Computed properties of Sc4PtAuAg6 (I4mm)

This crystal was modelled from Sc2AuAg3 (P4mm) by replacing 50% of the Au by Cu in an ordered pattern, then replacing Cu by Pt.

r2SCAN: meta-GGA DFT, gave the structure
HSE06: hybrid DFT, relaxed for itself
PBEsol: plane-wave DFT, relaxed for itself
PET-OMat-S: machine-learned potential, relaxed for itself

Computing times, on virtual CPUs of a shared Intel Xeon server
Method | k-points | One run
r2SCAN | 6×6×6 | 2.6 min on 2 CPUs
PBEsol | 6×6×6 | 3.9 min on 1 CPU
r2SCAN+rVV10+SOC | 6×6×6 | 2.3 min on 8 CPUs
HSE06 | 6×6×6 | 2.8 min on 12 CPUs
PET-OMat-S | n/a | under 1 s on 1 CPU
One run is the wall time to compute the 12-atom cell from scratch, at fixed geometry with those k-points, plus any analysis of its bands, orbitals and charges, which differs between methods.

HSE06 tends to make a metal's bands too wide and its moments too large, so a GGA is often nearer to measurement. The density of states is a broadened average over interpolated bands, and can be 20% or more from the value at the Fermi level itself.

The crystal is tetragonal, I4mm (No. 107), with a = 4.980 Å, c = 17.724 Å. Its sites are Sc 4b (0, 1/2, 0.0033), 2a (0, 0, 0.2428), 2a (0, 0, 0.7460); Ag 4b (0, 1/2, 0.1650), 4b (0, 1/2, 0.3307), 2a (0, 0, 0.4123), 2a (0, 0, 0.9119); Pt 2a (0, 0, 0.0735); Au 2a (0, 0, 0.5793).

Property | Method and value
Formation energy (eV/atom) | r2SCAN gives −0.512, HSE06 gives −0.526, PBEsol gives −0.514, PET-OMat-S gives −0.498
Volume per atom (Å³) | r2SCAN gives 18.31, HSE06 gives 18.51, PBEsol gives 17.79, PET-OMat-S gives 18.73
Bulk modulus (GPa) | r2SCAN gives 108, PBEsol gives 115, PET-OMat-S gives 95
Density of states within 0.4 eV of E_F (states/eV per atom) | r2SCAN gives 0.40, HSE06 gives 0.34, PBEsol gives 0.42
Shear modulus (GPa) | r2SCAN gives 41, PET-OMat-S gives 37
Debye temperature from elasticity (K) | r2SCAN gives 268, PET-OMat-S gives 255
Highest phonon at Γ (cm⁻¹) | PBEsol gives 244, PET-OMat-S gives 228

It has no band gap in r2SCAN. It has none in HSE06 either.

At 0 K, PBEsol finds no imaginary vibration at the zone centre.